Relaxed structures from a DFT study of H on O's site in Cu2O (Pn-3m)

They can include metastable forms and reference structures, such as a clean host or a free molecule. Learned potentials proposed many of the starting structures, and made any amorphous part.

A periodic cell (Cu36HO17, charge +1), relaxed in r2SCAN:
54
Lattice="0 -4.2466 -8.4931 -8.4931 0 4.2466 -4.2466 8.4931 0" pbc="T T T"
O -3.153 1.045 -7.429
Cu -6.375 -0.029 -6.356
Cu -2.073 -0.035 -6.383
Cu -4.206 2.137 -6.396
Cu -6.318 4.277 -6.399
Cu -4.283 -2.13 -6.328
O -0.981 -1.156 -5.394
O -9.543 3.183 -5.318
O -5.297 3.173 -5.332
O -5.399 -1.132 -5.229
Cu -2.098 -2.128 -4.278
Cu -4.22 4.251 -4.293
Cu -8.438 -0.04 -4.228
Cu -4.268 -0.047 -4.232
Cu -10.619 2.174 -4.215
Cu -6.381 2.151 -4.231
Cu -8.562 4.301 -4.224
Cu -8.368 -4.126 -4.129
Cu -6.468 -2.243 -4.095
H -7.427 -3.193 -3.19
O -3.164 1.034 -3.203
O -7.449 1.089 -3.158
O -7.446 5.345 -3.188
Cu -8.381 -2.273 -2.244
Cu -10.736 4.364 -2.243
Cu -4.331 -2.134 -2.147
Cu -6.407 -0.036 -2.141
Cu -2.078 0.019 -2.097
Cu -4.236 2.11 -2.138
Cu -8.557 2.161 -2.128
Cu -6.395 4.267 -2.111
Cu -4.261 6.398 -2.103
O -5.308 3.181 -1.082
O -9.647 3.272 -1.119
O -5.339 -1.062 -1.045
O -5.228 7.516 -0.985
Cu -8.501 -0.051 -0.02
Cu -4.197 -0.023 -0.014
Cu -10.627 2.131 -0.037
Cu -6.368 2.137 0.01
Cu -2.06 2.101 0.029
Cu -8.512 4.264 -0.034
Cu -4.259 4.269 -0.016
Cu -10.66 6.33 -0.036
Cu -6.328 6.415 0.019
O -7.436 1.037 1.044
O -7.4 5.297 1.035
O -3.188 1.089 1.079
O -11.702 5.301 1.081
Cu -8.453 2.093 2.147
Cu -10.616 4.248 2.149
Cu -8.468 6.358 2.106
Cu -6.396 0.008 2.161
O -9.521 3.175 3.187

A periodic cell (Cu36HO17, charge -1), relaxed in r2SCAN:
54
Lattice="0 -4.2466 -8.4931 -8.4931 0 4.2466 -4.2466 8.4931 0" pbc="T T T"
O -3.149 1.078 -7.478
Cu -4.215 2.136 -6.413
Cu -6.246 4.31 -6.366
Cu -4.366 -2.143 -6.25
Cu -2.128 0.024 -6.345
O -9.406 3.013 -5.479
O -1.103 -1.059 -5.265
O -5.317 3.096 -5.293
O -5.503 -1.178 -5.122
Cu -10.531 2.039 -4.363
Cu -2.198 2.16 -4.306
Cu -8.51 4.175 -4.321
Cu -4.231 4.259 -4.319
Cu -2.217 -2.099 -4.23
Cu -8.448 -0.082 -4.204
Cu -4.341 -0.076 -4.175
Cu -6.418 2.1 -4.19
H -10.851 4.465 -4.026
Cu -8.38 -3.913 -3.927
Cu -6.647 -2.237 -3.917
O -3.165 1.006 -3.199
O -7.55 5.303 -3.193
O -7.516 1.094 -3.092
Cu -4.237 2.102 -2.152
Cu -10.914 4.54 -2.234
Cu -8.392 -2.173 -2.136
Cu -4.366 -2.124 -2.121
Cu -6.428 -0.047 -2.098
Cu -2.031 0.07 -2.05
Cu -8.653 2.217 -2.147
Cu -6.457 4.231 -2.15
Cu -4.222 6.498 -2.041
O -9.779 3.335 -1.174
O -5.316 3.196 -1.114
O -5.266 -0.989 -0.98
O -5.139 7.644 -0.905
Cu -8.55 4.254 -0.128
Cu -4.241 4.277 -0.055
Cu -10.672 6.337 -0.079
Cu -4.137 0.062 0.05
Cu -6.317 2.122 0.019
Cu -6.205 6.427 -0.002
Cu -8.531 -0.001 0.052
Cu -2.005 2.144 0.068
O -7.273 5.177 0.874
O -7.378 1.034 1.076
O -11.768 5.359 1.082
O -3.157 1.176 1.167
Cu -6.248 -0.082 2.034
Cu -8.34 6.22 1.958
Cu -8.444 2.1 2.138
Cu -6.382 4.136 2.136
Cu -10.66 4.279 2.102
O -9.542 3.208 3.114

A periodic cell (Cu36HO17, atomic moments summing to 0.9 μB), relaxed in r2SCAN:
54
Lattice="0 -4.2466 -8.4931 -8.4931 0 4.2466 -4.2466 8.4931 0" pbc="T T T"
O -3.146 1.066 -7.46
Cu -4.214 2.131 -6.405
Cu -6.27 4.301 -6.388
Cu -2.115 0.008 -6.34
Cu -4.34 -2.147 -6.247
O -9.444 3.05 -5.441
O -1.071 -1.087 -5.29
O -5.31 3.128 -5.312
O -5.486 -1.184 -5.134
Cu -10.54 2.035 -4.341
Cu -2.179 2.164 -4.313
Cu -8.473 4.169 -4.316
Cu -4.224 4.267 -4.323
Cu -2.188 -2.119 -4.245
Cu -8.454 -0.072 -4.204
Cu -4.314 -0.081 -4.19
Cu -6.397 2.116 -4.206
Cu -8.408 -3.915 -3.938
Cu -6.66 -2.181 -3.912
H -10.932 4.578 -3.917
O -3.156 1.014 -3.21
O -7.514 5.29 -3.197
O -7.494 1.09 -3.115
Cu -8.407 -2.186 -2.173
Cu -4.231 2.102 -2.155
Cu -8.634 2.2 -2.15
Cu -10.901 4.566 -2.185
Cu -4.342 -2.143 -2.14
Cu -6.436 -0.064 -2.119
Cu -2.036 0.064 -2.062
Cu -6.434 4.223 -2.136
Cu -4.229 6.493 -2.048
O -9.751 3.335 -1.181
O -5.302 3.184 -1.103
O -5.291 -1.03 -1.018
O -5.146 7.638 -0.909
Cu -8.534 4.261 -0.118
Cu -10.687 6.34 -0.073
Cu -8.528 -0.008 0.041
Cu -4.163 0.027 0.014
Cu -6.325 2.122 0.017
Cu -4.244 4.277 -0.042
Cu -6.219 6.43 0.004
Cu -2.026 2.13 0.066
O -7.294 5.206 0.91
O -7.389 1.036 1.071
O -3.179 1.144 1.135
O -11.759 5.35 1.082
Cu -6.277 -0.086 2.032
Cu -8.365 6.255 1.987
Cu -8.449 2.104 2.137
Cu -6.377 4.141 2.136
Cu -10.655 4.271 2.114
O -9.543 3.196 3.138

A periodic cell (Cu36HO17, charge +1), relaxed in r2SCAN:
54
Lattice="0 -4.2466 -8.4931 -8.4931 0 4.2466 -4.2466 8.4931 0" pbc="T T T"
O -3.152 1.055 -7.45
Cu -2.099 -0.007 -6.357
Cu -4.221 2.124 -6.401
Cu -6.293 4.297 -6.401
Cu -4.306 -2.152 -6.274
O -9.486 3.104 -5.395
O -1.032 -1.108 -5.33
O -5.307 3.156 -5.324
O -5.458 -1.196 -5.162
Cu -2.146 -2.122 -4.259
Cu -10.557 2.05 -4.315
Cu -2.158 2.154 -4.328
Cu -8.443 4.182 -4.306
Cu -4.218 4.277 -4.329
Cu -8.444 -0.066 -4.196
Cu -4.287 -0.098 -4.209
Cu -6.394 2.134 -4.215
Cu -8.459 -3.931 -3.945
Cu -6.648 -2.113 -3.913
H -11.073 4.743 -3.759
O -3.132 0.999 -3.235
O -7.467 5.293 -3.199
O -7.478 1.089 -3.121
Cu -8.412 -2.211 -2.206
Cu -4.325 -2.157 -2.153
Cu -4.202 2.077 -2.174
Cu -6.443 -0.085 -2.141
Cu -2.033 0.05 -2.071
Cu -8.622 2.202 -2.146
Cu -6.401 4.209 -2.139
Cu -10.911 4.569 -2.12
Cu -4.234 6.477 -2.055
O -9.73 3.34 -1.177
O -5.271 3.159 -1.116
O -5.322 -1.071 -1.048
O -5.163 7.613 -0.908
Cu -8.523 4.267 -0.099
Cu -10.704 6.332 -0.069
Cu -8.525 -0.008 0.017
Cu -4.196 -0.016 -0.002
Cu -6.327 2.125 -0.005
Cu -4.241 4.269 -0.046
Cu -6.257 6.421 0.014
Cu -2.027 2.113 0.059
O -7.331 5.232 0.963
O -7.398 1.047 1.05
O -3.185 1.111 1.092
O -11.745 5.333 1.086
Cu -6.31 -0.065 2.04
Cu -8.406 6.29 2.034
Cu -8.445 2.108 2.131
Cu -6.371 4.149 2.139
Cu -10.638 4.268 2.136
O -9.528 3.187 3.166

A periodic cell (Cu36HO17, charge -1), relaxed in r2SCAN:
54
Lattice="0 -4.2466 -8.4931 -8.4931 0 4.2466 -4.2466 8.4931 0" pbc="T T T"
O -3.136 1.046 -7.33
H -4.149 4.579 -6.646
Cu -2.001 -0.082 -6.374
Cu -4.146 -2.062 -6.297
Cu -6.282 -0.008 -6.314
Cu -6.448 4.181 -6.279
Cu -4.289 2.021 -6.234
O -0.863 -1.206 -5.434
O -9.528 3.163 -5.273
O -5.204 -1.03 -5.199
O -5.463 3.042 -5.182
Cu -6.606 -2.07 -4.322
Cu -2 -2.145 -4.318
Cu -8.183 -3.83 -4.201
Cu -8.431 -0.164 -4.195
Cu -4.077 0.02 -4.181
Cu -10.626 2.149 -4.181
Cu -8.437 4.249 -4.237
Cu -4.336 4.164 -4.17
Cu -6.517 2.035 -4.087
O -7.351 5.349 -3.207
O -2.987 1.099 -3.134
O -7.523 0.969 -2.991
Cu -8.168 -2.16 -2.472
Cu -8.557 2.212 -2.091
Cu -4.117 2.153 -2.1
Cu -6.33 4.241 -2.119
Cu -8.347 6.406 -2.077
Cu -6.384 -0.155 -2.042
Cu -1.954 0.077 -1.966
Cu -11.179 4.184 -2.024
Cu -4.23 6.492 -2.004
O -9.647 3.409 -1.195
O -5.18 -1.09 -0.976
O -5.246 3.184 -1.049
O -5.139 7.574 -0.806
Cu -8.415 -0.07 -0.064
Cu -10.594 2.264 -0.05
Cu -8.508 4.34 -0.065
Cu -4.079 -0.007 0.042
Cu -6.337 2.106 -0.025
Cu -2.01 2.172 -0.014
Cu -10.627 6.361 -0.026
Cu -4.211 4.26 0.056
Cu -6.27 6.428 0.117
O -7.401 1.037 1.023
O -11.813 5.415 1.035
O -3.077 1.132 1.102
O -7.374 5.266 1.077
Cu -10.72 4.344 2.069
Cu -8.462 6.337 2.137
Cu -8.437 2.102 2.162
Cu -6.42 0.055 2.28
O -9.599 3.285 3.049

A periodic cell (Cu80HO39, charge +1), relaxed in r2SCAN:
120
Lattice="4.2466 8.4931 8.4931 8.4931 -4.2466 8.4931 4.2466 8.4931 -8.4931" pbc="T T T"
Cu 6.361 6.413 -4.278
Cu 4.268 8.514 -4.296
Cu 6.328 10.589 -4.278
O 5.326 5.327 -3.198
O 5.295 9.545 -3.18
Cu 2.115 4.212 -2.081
Cu 6.37 4.254 -2.121
Cu 4.248 6.367 -2.125
Cu 8.507 6.365 -2.111
Cu 6.374 8.487 -2.118
Cu 8.497 10.599 -2.131
O 7.437 11.677 -1.076
O 3.088 3.102 -0.967
O 7.438 7.425 -1.049
Cu 6.357 2.138 0.007
Cu 4.196 4.211 0.011
Cu 8.508 4.246 0.002
Cu 6.362 6.358 0.006
Cu 10.686 6.352 0.037
Cu 8.509 8.485 0.012
Cu 6.377 10.616 -0.004
Cu 8.5 12.74 -0.01
Cu 0.141 0.134 0.124
Cu 2.024 1.995 0.151
H 1.068 1.063 1.062
O 5.285 1.08 1.076
O 5.281 5.286 1.05
O 9.571 5.317 1.065
O 9.589 9.529 1.084
O 5.31 9.56 1.065
O 9.571 13.801 1.057
Cu 2.004 0.132 1.993
Cu 12.855 6.216 1.999
Cu 4.171 2.112 2.104
Cu 8.503 2.132 2.118
Cu 6.359 4.244 2.123
Cu 10.675 4.278 2.098
Cu 4.233 6.362 2.122
Cu 8.5 6.373 2.134
Cu 10.664 8.445 2.125
Cu 6.372 8.496 2.129
Cu 8.512 10.607 2.125
Cu 10.63 12.744 2.138
Cu 6.384 12.754 2.11
Cu 8.532 14.899 2.099
O 3.087 -0.961 3.11
O 11.779 7.336 3.098
O 3.157 3.183 3.198
O 7.428 3.184 3.187
O 11.692 3.185 3.167
O 7.432 7.431 3.199
O 7.444 11.685 3.175
O 11.681 11.682 3.214
Cu 4.208 0.005 4.218
Cu 10.63 2.122 4.247
Cu 8.502 4.25 4.244
Cu 10.663 6.365 4.206
Cu 12.745 8.451 4.211
Cu 6.383 10.622 4.244
Cu 8.501 12.745 4.25
Cu 8.506 0.005 4.255
Cu 6.366 2.115 4.251
Cu 4.231 4.252 4.261
Cu 6.36 6.37 4.259
Cu 8.493 8.501 4.258
Cu 10.61 10.615 4.268
Cu 12.754 12.744 4.271
O 5.302 1.029 5.297
O 9.582 1.052 5.326
O 5.287 5.322 5.332
O 9.574 5.333 5.285
O 5.318 9.549 5.305
O 13.777 9.536 5.295
O 9.527 9.578 5.339
O 13.833 13.787 5.342
Cu 8.532 -2.151 6.41
Cu 6.38 -0.016 6.374
Cu 8.507 2.124 6.375
Cu 6.37 4.252 6.376
Cu 10.616 4.258 6.361
Cu 4.259 6.413 6.414
Cu 8.507 6.383 6.367
Cu 12.728 6.376 6.376
Cu 6.352 8.512 6.412
Cu 10.607 8.505 6.376
Cu 14.858 8.499 6.367
Cu 8.444 10.618 6.417
Cu 12.742 10.617 6.372
Cu 14.917 12.75 6.421
O 7.462 -1.072 7.44
O 7.439 3.188 7.438
O 11.677 3.191 7.425
O 7.435 7.442 7.439
O 11.671 7.446 7.444
O 11.679 11.682 7.438
O 16.03 11.773 7.527
Cu 8.531 -0.041 8.518
Cu 6.383 2.114 8.503
Cu 10.617 2.129 8.494
Cu 8.495 4.26 8.505
Cu 12.738 4.252 8.495
Cu 6.36 6.418 8.52
Cu 10.605 6.386 8.511
Cu 8.431 8.536 8.528
Cu 12.748 8.515 8.495
Cu 14.914 10.665 8.498
O 13.83 9.588 9.535
O 9.553 1.066 9.564
O 9.525 5.345 9.584
Cu 10.577 -0.043 10.606
Cu 8.49 2.128 10.636
Cu 10.597 4.262 10.627
Cu 8.443 6.421 10.626
Cu 12.741 6.38 10.622
Cu 10.604 8.505 10.627
O 11.662 3.182 11.678
O 11.675 7.442 11.688
Cu 10.603 2.121 12.75
Cu 12.735 4.24 12.739
Cu 10.618 6.371 12.752

A periodic cell (Cu80HO39, charge -1), relaxed in r2SCAN:
120
Lattice="4.2466 8.4931 8.4931 8.4931 -4.2466 8.4931 4.2466 8.4931 -8.4931" pbc="T T T"
Cu 6.303 6.457 -4.358
Cu 4.269 8.525 -4.351
Cu 6.292 10.581 -4.345
O 5.344 5.329 -3.241
O 5.258 9.572 -3.179
Cu 8.468 10.605 -2.173
Cu 6.375 4.269 -2.139
Cu 4.267 6.321 -2.118
Cu 8.482 6.34 -2.135
Cu 6.338 8.494 -2.145
Cu 2.07 4.099 -2.017
O 7.405 7.415 -1.09
O 7.439 11.688 -1.085
O 3.029 3.005 -0.882
Cu 6.276 2.115 -0.003
Cu 8.475 4.242 0.015
Cu 6.329 6.343 -0.033
Cu 10.714 6.345 0.02
Cu 4.245 8.462 0.014
Cu 8.465 8.497 -0.034
Cu 6.365 10.625 -0.022
Cu 8.488 12.783 -0.031
Cu 4.135 4.154 0.051
Cu 1.829 2.019 0.301
Cu 12.868 4.559 0.29
O 5.194 1.034 1.031
O 5.245 5.279 1.022
O 9.564 5.31 1.046
O 9.514 9.577 1.034
O 9.565 13.867 1.002
O 5.299 9.565 1.054
Cu 1.819 0.325 2.002
Cu 8.479 2.07 2.046
Cu 12.808 6.308 2.026
Cu 4.126 2.091 2.101
Cu 6.331 4.208 2.065
Cu 10.724 4.27 2.059
Cu 4.226 6.354 2.129
Cu 8.466 6.351 2.09
Cu 6.355 8.491 2.121
Cu 10.577 8.516 2.112
Cu 8.451 10.626 2.121
Cu 10.591 12.804 2.107
Cu 8.498 14.91 2.082
O 2.968 -0.928 2.976
O 7.374 3.098 3.111
O 11.674 7.462 3.139
O 11.646 3.132 3.201
O 3.194 3.216 3.223
O 7.413 7.405 3.172
O 7.384 11.679 3.202
O 11.614 11.734 3.209
Cu 4.075 0.011 4.113
Cu 8.515 4.105 4.144
Cu 8.458 -0.051 4.23
Cu 6.302 2.042 4.178
Cu 10.655 6.332 4.16
Cu 8.464 8.495 4.242
Cu 12.678 8.521 4.25
Cu 8.488 12.739 4.237
Cu 10.627 2.023 4.259
Cu 4.229 4.284 4.299
Cu 6.331 6.373 4.262
Cu 4.245 8.469 4.289
Cu 6.36 10.584 4.281
Cu 10.548 10.66 4.27
Cu 12.736 12.729 4.282
O 9.677 5.117 5.146
O 5.191 0.995 5.215
O 9.589 0.923 5.319
O 9.487 9.588 5.334
O 13.761 9.569 5.321
O 5.264 5.357 5.38
O 5.317 9.516 5.367
O 13.837 13.744 5.359
Cu 8.633 6.194 6.197
Cu 6.302 -0.017 6.284
Cu 8.511 2.035 6.325
Cu 10.665 4.114 6.333
Cu 6.458 8.383 6.288
Cu 8.496 -2.15 6.42
Cu 6.359 4.237 6.365
Cu 12.689 6.359 6.401
Cu 10.556 8.501 6.388
Cu 14.846 8.514 6.372
Cu 12.693 10.62 6.395
Cu 4.297 6.488 6.493
Cu 8.379 10.551 6.469
Cu 14.963 12.787 6.481
O 7.589 7.258 7.241
O 7.395 -1.016 7.37
O 7.451 3.129 7.365
O 11.691 3.099 7.478
O 11.613 7.417 7.458
O 11.625 11.679 7.463
O 16.093 11.864 7.613
Cu 6.352 2.113 8.446
Cu 6.459 6.305 8.372
Cu 8.508 8.396 8.391
Cu 8.504 -0.077 8.522
Cu 10.584 2.078 8.541
Cu 8.467 4.204 8.482
Cu 10.55 6.345 8.525
Cu 12.738 8.492 8.45
Cu 14.954 10.718 8.513
H 6.156 8.695 8.725
O 13.847 9.569 9.461
O 9.48 1.066 9.61
O 9.467 5.295 9.596
Cu 8.349 6.441 10.537
Cu 10.544 -0.082 10.605
Cu 8.431 2.166 10.644
Cu 12.686 6.361 10.591
Cu 10.523 8.471 10.582
Cu 14.855 8.498 10.583
Cu 10.558 4.249 10.656
O 11.604 7.42 11.647
O 11.667 3.188 11.69
Cu 10.582 6.339 12.74
Cu 10.594 2.136 12.76

A periodic cell (Cu80HO39, atomic moments summing to 0.9 μB), relaxed in r2SCAN:
120
Lattice="4.2466 8.4931 8.4931 8.4931 -4.2466 8.4931 4.2466 8.4931 -8.4931" pbc="T T T"
Cu 6.325 6.462 -4.357
Cu 6.292 10.586 -4.327
O 5.348 5.349 -3.241
O 5.265 9.565 -3.181
Cu 8.479 10.607 -2.161
Cu 6.378 4.282 -2.142
Cu 4.26 6.337 -2.122
Cu 8.486 6.343 -2.131
Cu 6.348 8.494 -2.138
Cu 2.079 4.129 -2.013
O 7.414 7.419 -1.08
O 7.431 11.686 -1.088
O 3.019 3.011 -0.879
Cu 6.283 2.123 0.001
Cu 4.142 4.159 0.04
Cu 8.48 4.239 0.017
Cu 6.329 6.349 -0.03
Cu 10.716 6.347 0.033
Cu 4.242 8.47 0.012
Cu 8.471 8.502 -0.023
Cu 6.365 10.622 -0.018
Cu 8.476 12.777 -0.029
Cu 1.839 2.05 0.323
Cu 12.834 4.58 0.314
O 5.22 1.027 1.042
O 5.245 5.281 1.018
O 9.565 5.316 1.047
O 9.526 9.573 1.047
O 9.553 13.849 1.02
O 5.298 9.565 1.057
Cu 1.818 0.323 2.042
Cu 12.821 6.307 2.043
Cu 4.149 2.083 2.106
Cu 8.471 2.087 2.064
Cu 6.326 4.219 2.072
Cu 10.693 4.279 2.079
Cu 4.227 6.357 2.122
Cu 8.47 6.361 2.1
Cu 6.356 8.491 2.125
Cu 10.586 8.504 2.119
Cu 8.46 10.629 2.124
Cu 10.597 12.791 2.117
Cu 8.495 14.912 2.088
O 2.987 -0.912 2.981
O 7.372 3.124 3.129
O 11.686 7.439 3.14
O 3.18 3.196 3.209
O 11.649 3.158 3.193
O 7.408 7.403 3.184
O 7.396 11.696 3.195
O 11.628 11.722 3.215
Cu 4.108 0.005 4.13
Cu 8.487 -0.04 4.248
Cu 6.315 2.064 4.205
Cu 8.486 4.153 4.174
Cu 12.756 4.286 4.153
Cu 10.64 6.344 4.182
Cu 8.492 12.759 4.237
Cu 10.63 2.053 4.261
Cu 4.204 4.274 4.297
Cu 6.315 6.375 4.27
Cu 4.242 8.47 4.276
Cu 8.453 8.499 4.253
Cu 12.682 8.513 4.252
Cu 6.363 10.607 4.27
Cu 10.548 10.659 4.275
Cu 12.749 12.72 4.292
O 5.212 1 5.233
O 9.62 5.184 5.192
O 9.598 0.961 5.333
O 5.301 9.541 5.343
O 9.481 9.591 5.34
O 13.757 9.572 5.32
O 5.231 5.359 5.376
O 13.843 13.745 5.367
Cu 8.563 6.246 6.249
Cu 6.312 -0.012 6.314
Cu 8.498 2.065 6.323
Cu 10.623 4.154 6.343
Cu 6.411 8.413 6.293
Cu 8.493 -2.123 6.404
Cu 6.328 4.246 6.37
Cu 12.682 6.363 6.383
Cu 10.553 8.508 6.397
Cu 14.839 8.519 6.375
Cu 12.696 10.624 6.398
Cu 4.28 6.496 6.497
Cu 8.371 10.559 6.47
Cu 14.969 12.788 6.487
O 7.516 7.318 7.299
O 7.407 -1.017 7.4
O 7.434 3.148 7.369
O 11.678 3.131 7.457
O 11.619 7.42 7.456
O 11.624 11.687 7.461
O 16.1 11.876 7.632
Cu 6.444 6.282 8.393
Cu 8.52 8.401 8.413
Cu 8.507 -0.066 8.538
Cu 6.351 2.117 8.453
Cu 10.595 2.09 8.526
Cu 8.457 4.218 8.485
Cu 10.551 6.353 8.526
Cu 12.737 8.502 8.455
Cu 14.956 10.721 8.52
H 6.07 8.811 8.809
O 13.835 9.587 9.474
O 9.502 1.067 9.603
O 9.47 5.298 9.597
Cu 10.545 -0.082 10.605
Cu 8.357 6.438 10.551
Cu 12.704 6.369 10.608
Cu 10.557 8.473 10.597
Cu 14.852 8.505 10.581
Cu 8.443 2.15 10.653
Cu 10.56 4.251 10.655
O 11.665 3.182 11.684
O 11.629 7.425 11.674
Cu 10.599 2.134 12.764
Cu 10.594 6.343 12.754

A periodic cell (Cu36HO17, charge +1), relaxed in HSE06:
54
Lattice="0 -4.2466 -8.4931 -8.4931 0 4.2466 -4.2466 8.4931 0" pbc="T T T"
O -3.157 1.051 -7.425
Cu -2.076 -0.034 -6.38
Cu -4.215 2.136 -6.389
Cu -6.33 4.275 -6.397
Cu -4.28 -2.13 -6.334
O -0.987 -1.149 -5.384
O -9.553 3.192 -5.307
O -5.295 3.186 -5.335
O -5.387 -1.125 -5.24
Cu -2.101 -2.129 -4.277
Cu -2.135 2.131 -4.279
Cu -4.226 4.253 -4.283
Cu -8.452 -0.026 -4.225
Cu -4.265 -0.043 -4.236
Cu -6.37 2.145 -4.238
Cu -10.621 2.159 -4.222
Cu -8.539 4.286 -4.227
Cu -8.377 -4.135 -4.141
Cu -6.459 -2.226 -4.111
H -7.427 -3.19 -3.188
O -3.165 1.033 -3.202
O -7.445 1.086 -3.162
O -7.447 5.339 -3.19
Cu -8.391 -2.258 -2.234
Cu -10.726 4.358 -2.229
Cu -4.311 -2.133 -2.145
Cu -6.406 -0.026 -2.133
Cu -2.082 0.015 -2.101
Cu -4.234 2.107 -2.143
Cu -8.546 2.16 -2.124
Cu -6.383 4.261 -2.122
Cu -4.255 6.397 -2.1
O -5.342 -1.072 -1.055
O -5.304 3.18 -1.082
O -9.638 3.262 -1.114
O -5.235 7.509 -0.991
Cu -8.494 -0.046 -0.021
Cu -4.217 -0.017 -0.016
Cu -6.369 2.127 0
Cu -2.075 2.11 0.029
Cu -8.509 4.263 -0.032
Cu -4.247 4.255 -0.011
Cu -10.659 6.338 -0.022
Cu -6.329 6.403 0.015
O -7.409 5.303 1.042
O -7.439 1.042 1.052
O -3.186 1.083 1.073
O -11.7 5.3 1.078
Cu -8.465 2.099 2.144
Cu -10.614 4.241 2.146
Cu -6.379 4.216 2.134
Cu -8.477 6.367 2.114
Cu -6.39 0.01 2.15
O -9.52 3.174 3.197

A periodic cell (Cu36HO17, net moment 1 μB), relaxed in HSE06:
54
Lattice="0 -4.2466 -8.4931 -8.4931 0 4.2466 -4.2466 8.4931 0" pbc="T T T"
O -3.154 1.071 -7.463
Cu -4.221 2.129 -6.399
Cu -6.289 4.301 -6.379
Cu -4.326 -2.144 -6.261
Cu -2.124 0.012 -6.348
O -9.442 3.055 -5.438
O -1.091 -1.063 -5.27
O -5.309 3.14 -5.314
O -5.46 -1.168 -5.154
Cu -10.543 2.048 -4.335
Cu -2.178 2.158 -4.3
Cu -8.476 4.173 -4.311
Cu -4.238 4.273 -4.312
Cu -2.184 -2.117 -4.229
Cu -8.461 -0.059 -4.205
Cu -4.309 -0.069 -4.197
Cu -6.397 2.117 -4.211
Cu -8.403 -3.954 -3.969
Cu -6.627 -2.185 -3.949
H -10.938 4.58 -3.915
O -3.158 1.013 -3.206
O -7.512 5.289 -3.192
O -7.491 1.088 -3.119
Cu -8.432 -2.16 -2.152
Cu -4.228 2.098 -2.157
Cu -10.88 4.53 -2.192
Cu -4.331 -2.138 -2.132
Cu -6.434 -0.054 -2.116
Cu -2.047 0.057 -2.062
Cu -8.622 2.2 -2.141
Cu -6.414 4.231 -2.143
Cu -4.224 6.479 -2.056
O -9.736 3.318 -1.16
O -5.298 3.18 -1.104
O -5.299 -1.035 -1.025
O -5.167 7.612 -0.928
Cu -8.527 4.252 -0.109
Cu -10.682 6.35 -0.058
Cu -8.52 0.001 0.039
Cu -4.186 0.031 0.019
Cu -6.334 2.119 0.002
Cu -4.238 4.261 -0.038
Cu -6.241 6.421 -0.005
Cu -2.035 2.136 0.062
O -7.303 5.207 0.92
O -7.389 1.043 1.074
O -3.175 1.137 1.124
O -11.749 5.343 1.077
Cu -6.284 -0.077 2.048
Cu -8.37 6.257 1.991
Cu -8.453 2.107 2.137
Cu -6.368 4.15 2.132
Cu -10.647 4.265 2.114
O -9.538 3.193 3.148

A periodic cell (Cu36HO17, charge -1), relaxed in HSE06:
54
Lattice="0 -4.2466 -8.4931 -8.4931 0 4.2466 -4.2466 8.4931 0" pbc="T T T"
O -3.155 1.078 -7.478
Cu -4.219 2.132 -6.406
Cu -6.267 4.308 -6.36
Cu -2.135 0.024 -6.348
Cu -4.352 -2.137 -6.246
O -9.395 3.009 -5.484
O -5.316 3.103 -5.297
O -1.123 -1.039 -5.244
O -5.483 -1.161 -5.133
Cu -10.533 2.052 -4.357
Cu -2.198 2.16 -4.293
Cu -8.507 4.173 -4.312
Cu -4.248 4.265 -4.311
Cu -2.21 -2.107 -4.215
Cu -8.459 -0.063 -4.208
Cu -4.333 -0.064 -4.177
Cu -6.417 2.105 -4.196
Cu -8.37 -3.948 -3.959
H -10.833 4.446 -4.038
Cu -6.625 -2.245 -3.945
O -3.169 1.011 -3.194
O -7.545 5.301 -3.185
O -7.514 1.099 -3.098
Cu -4.239 2.104 -2.155
Cu -6.436 4.238 -2.153
Cu -10.889 4.52 -2.24
Cu -8.418 -2.15 -2.127
Cu -4.351 -2.118 -2.115
Cu -6.431 -0.038 -2.096
Cu -2.046 0.065 -2.051
Cu -8.645 2.215 -2.135
Cu -4.223 6.489 -2.049
O -9.765 3.322 -1.152
O -5.312 3.193 -1.112
O -5.272 -0.993 -0.987
O -5.161 7.624 -0.924
Cu -8.541 4.247 -0.12
Cu -4.237 4.265 -0.05
Cu -10.675 6.351 -0.061
Cu -8.523 0.007 0.048
Cu -6.325 2.117 0.004
Cu -6.225 6.422 -0.015
Cu -4.16 0.065 0.053
Cu -2.019 2.154 0.066
O -7.272 5.174 0.879
O -7.378 1.038 1.077
O -11.765 5.351 1.082
O -3.165 1.171 1.159
Cu -6.257 -0.083 2.049
Cu -8.335 6.217 1.95
Cu -8.447 2.101 2.135
Cu -6.369 4.142 2.132
Cu -10.654 4.278 2.102
O -9.539 3.206 3.117

A periodic cell (Cu36HO17, charge +1), relaxed in DD-RSH-CAM:
54
Lattice="0 -4.2466 -8.4931 -8.4931 0 4.2466 -4.2466 8.4931 0" pbc="T T T"
O -3.161 1.059 -7.427
Cu -2.084 -0.028 -6.379
Cu -4.217 2.134 -6.388
Cu -6.336 4.272 -6.395
Cu -4.273 -2.129 -6.343
O -1.001 -1.134 -5.369
O -5.372 -1.114 -5.255
O -9.56 3.199 -5.3
O -5.288 3.195 -5.34
Cu -2.108 -2.128 -4.271
Cu -2.132 2.129 -4.272
Cu -4.227 4.252 -4.276
Cu -8.39 -4.147 -4.154
Cu -8.454 -0.02 -4.226
Cu -4.261 -0.036 -4.239
Cu -6.364 2.146 -4.243
Cu -10.62 2.152 -4.226
Cu -8.53 4.281 -4.23
Cu -6.448 -2.215 -4.126
H -7.428 -3.19 -3.187
O -3.168 1.036 -3.199
O -7.44 1.081 -3.169
O -7.453 5.334 -3.188
Cu -8.403 -2.244 -2.221
Cu -10.714 4.345 -2.217
Cu -4.303 -2.132 -2.142
Cu -6.403 -0.02 -2.132
Cu -2.089 0.011 -2.106
Cu -4.236 2.109 -2.14
Cu -8.535 2.153 -2.122
Cu -6.383 4.259 -2.122
Cu -4.253 6.39 -2.105
O -5.349 -1.079 -1.064
O -9.622 3.247 -1.103
O -5.304 3.181 -1.08
O -5.249 7.494 -1.005
Cu -8.492 -0.039 -0.016
Cu -4.228 -0.018 -0.018
Cu -6.368 2.126 0
Cu -2.082 2.112 0.026
Cu -8.505 4.261 -0.025
Cu -4.246 4.253 -0.01
Cu -10.655 6.34 -0.016
Cu -6.337 6.396 0.012
O -7.415 5.308 1.048
O -7.437 1.046 1.06
O -3.182 1.077 1.068
O -11.695 5.297 1.074
Cu -6.387 0.01 2.145
Cu -8.467 2.102 2.142
Cu -10.61 4.237 2.147
Cu -6.377 4.223 2.131
Cu -8.483 6.372 2.119
O -9.514 3.169 3.205
